Relaxed structures: ZrIr2Si

Biaxial strain was applied to ZrIr2Si in the (010) plane. Positive strain is tensile. Indices refer to the conventional cell of the ordered crystal (Cmcm). The atoms and the rest of the lattice relaxed, so that the only stress is the imposed one.

ZrIr2Si (Cmcm), relaxed in PBEsol (VASP):
{"group": "Cmcm", "cell": {"a": 3.713, "b": 9.583, "c": 6.891}, "sites": [["Ir", "8f", 0, 0.1387, 0.5469], ["Si", "4c", 0, 0.2754, 0.25], ["Zr", "4c", 0, 0.4417, 0.75]]}

ZrIr2Si (Cmcm), -0.75% biaxial strain in the (010) plane, relaxed in r2SCAN (VASP):
{"group": "Cmcm", "cell": {"a": 3.699, "b": 9.722, "c": 6.862}, "sites": [["Ir", "8f", 0, 0.1387, 0.5466], ["Si", "4c", 0, 0.2751, 0.25], ["Zr", "4c", 0, 0.4426, 0.75]]}

ZrIr2Si (Cmcm), -0.75% biaxial strain in the (010) plane, relaxed in PBEsol (VASP):
{"group": "Cmcm", "cell": {"a": 3.685, "b": 9.647, "c": 6.839}, "sites": [["Ir", "8f", 0, 0.1381, 0.5468], ["Si", "4c", 0, 0.2751, 0.25], ["Zr", "4c", 0, 0.4425, 0.75]]}

ZrIr2Si (Cmcm), -1.5% biaxial strain in the (010) plane, relaxed in r2SCAN (VASP):
{"group": "Cmcm", "cell": {"a": 3.671, "b": 9.791, "c": 6.81}, "sites": [["Ir", "8f", 0, 0.1382, 0.5464], ["Si", "4c", 0, 0.2747, 0.25], ["Zr", "4c", 0, 0.4435, 0.75]]}

ZrIr2Si (Cmcm), -1.5% biaxial strain in the (010) plane, relaxed in PBEsol (VASP):
{"group": "Cmcm", "cell": {"a": 3.657, "b": 9.715, "c": 6.788}, "sites": [["Ir", "8f", 0, 0.1376, 0.5466], ["Si", "4c", 0, 0.2747, 0.25], ["Zr", "4c", 0, 0.4433, 0.75]]}

ZrIr2Si (Cmcm), -2.25% biaxial strain in the (010) plane, relaxed in r2SCAN (VASP):
{"group": "Cmcm", "cell": {"a": 3.643, "b": 9.867, "c": 6.758}, "sites": [["Ir", "8f", 0, 0.1376, 0.5462], ["Si", "4c", 0, 0.2741, 0.25], ["Zr", "4c", 0, 0.4445, 0.75]]}

ZrIr2Si (Cmcm), -2.25% biaxial strain in the (010) plane, relaxed in PBEsol (VASP):
{"group": "Cmcm", "cell": {"a": 3.629, "b": 9.79, "c": 6.736}, "sites": [["Ir", "8f", 0, 0.137, 0.5464], ["Si", "4c", 0, 0.2741, 0.25], ["Zr", "4c", 0, 0.4443, 0.75]]}

ZrIr2Si (Cmcm), -2.25% biaxial strain in the (010) plane, other dimensions held, relaxed in r2SCAN (VASP):
{"group": "Cmcm", "cell": {"a": 3.643, "b": 9.658, "c": 6.758}, "sites": [["Ir", "8f", 0, 0.1382, 0.5464], ["Si", "4c", 0, 0.2753, 0.25], ["Zr", "4c", 0, 0.4426, 0.75]]}

ZrIr2Si (Cmcm), -2.25% biaxial strain in the (010) plane, other dimensions held, relaxed in PBEsol (VASP):
{"group": "Cmcm", "cell": {"a": 3.629, "b": 9.583, "c": 6.736}, "sites": [["Ir", "8f", 0, 0.1376, 0.5466], ["Si", "4c", 0, 0.2752, 0.25], ["Zr", "4c", 0, 0.4426, 0.75]]}
